Relaxed structures: PbSi5N8

Biaxial strain was applied to PbSi5N8 in the (0001) plane. Positive strain is tensile. Indices refer to the conventional cell of the ordered crystal (R-3m). On the cubic axes of the simpler crystal in which Si and Pb aren't told apart, (0001) is of the type {111}. The atoms and the rest of the lattice relaxed, so that the only stress is the imposed one.

PbSi5N8 (R-3m), +1.5% biaxial strain in the (0001) plane, relaxed in PBEsol:
{"group": "R-3m", "cell": {"a": 5.736, "c": 14.192}, "sites": [["N", "6c", 0, 0, 0.2548], ["N", "18h", 0.0014, 0.5007, 0.2637], ["Pb", "3b", 0, 0, 0.5], ["Si", "6c", 0, 0, 0.1177], ["Si", "9e", 0, 0.5, 0]]}

PbSi5N8 (R-3m), +3% biaxial strain in the (0001) plane, relaxed in PBEsol:
{"group": "R-3m", "cell": {"a": 5.821, "c": 14.111}, "sites": [["N", "6c", 0, 0, 0.255], ["N", "18h", 0.0015, 0.5007, 0.2635], ["Pb", "3b", 0, 0, 0.5], ["Si", "6c", 0, 0, 0.1175], ["Si", "9e", 0, 0.5, 0]]}

PbSi5N8 (R-3m), +4.5% biaxial strain in the (0001) plane, relaxed in PBEsol:
{"group": "R-3m", "cell": {"a": 5.905, "c": 14.032}, "sites": [["N", "6c", 0, 0, 0.255], ["N", "18h", 0.0016, 0.5008, 0.2634], ["Pb", "3b", 0, 0, 0.5], ["Si", "6c", 0, 0, 0.1174], ["Si", "9e", 0, 0.5, 0]]}

PbSi5N8 (R-3m), +4.5% biaxial strain in the (0001) plane, other dimensions held, relaxed in PBEsol:
{"group": "R-3m", "cell": {"a": 5.905, "c": 14.275}, "sites": [["N", "6c", 0, 0, 0.2559], ["N", "18h", 0.0021, 0.5011, 0.2634], ["Pb", "3b", 0, 0, 0.5], ["Si", "6c", 0, 0, 0.1168], ["Si", "9e", 0, 0.5, 0]]}
